ZrSn3S8 (Pm)

ZrSn3S8 was modelled from TiSn3S8 (Pm; itself made from SnS2 by substitution) by replacing Ti by Zr.

How was it computed?
The geometry is from rev-vdW-DF2 (VASP, 450 eV cutoff) under symmetry constraints. Single-point runs followed with the hybrid HSE06 (VASP), r2SCAN (VASP) and LDA (GPAW).

Computing times, on virtual CPUs of a shared server
Method | k-points | One run
rev-vdW-DF2 (VASP) | 5×8×3 | not given
LDA (GPAW) | 5×8×3 | 7.8 min on 4 CPUs
r2SCAN (VASP) | 5×8×3 | not given
HSE06 (VASP) | 3×5×2 | not given
One run is the wall time to compute the 12-atom cell from scratch, at fixed geometry with those k-points, plus any analysis of its bands, orbitals and charges, which differs between methods.

The HSE06 k-mesh misses a band edge, which was reached by a step of 0.50 eV along the rev-vdW-DF2 bands. The formation energy's elemental references include the S8 molecule.

Where are the atoms?
The crystal is monoclinic, Pm (No. 6), with a = 6.406 Å, b = 3.672 Å, c = 11.772 Å, β = 90.7°. Its sites are S 1a (0.831, 0, 0.2498), 1b (0.671, 1/2, 0.7493), 1b (0.993, 1/2, 0.9997), 1b (0.004, 1/2, 0.5013), 1b (0.331, 1/2, 0.2489), 1a (0.169, 0, 0.7499), 1a (0.499, 0, 0.0004), 1a (0.503, 0, 0.5011); Zr 1a (0.834, 0, 0.8725); Sn 1b (0.667, 1/2, 0.3755), 1a (0.168, 0, 0.3748), 1b (0.331, 1/2, 0.8768). Zr has 6 S at 2.55 to 2.63 Å; Sn has 6 S at 2.57 to 2.66 Å.

What does the calculation predict?
Band gap (eV): rev-vdW-DF2 gives 0.12, HSE06 gives 0.98, r2SCAN gives 0.43, LDA gives 0.03
Formation energy (eV/atom): rev-vdW-DF2 gives −0.777
Volume per atom (Å³): rev-vdW-DF2 gives 23.07

Local-orbital LDA in the program SIESTA disagrees on the volume per atom, giving 21.45 Å³.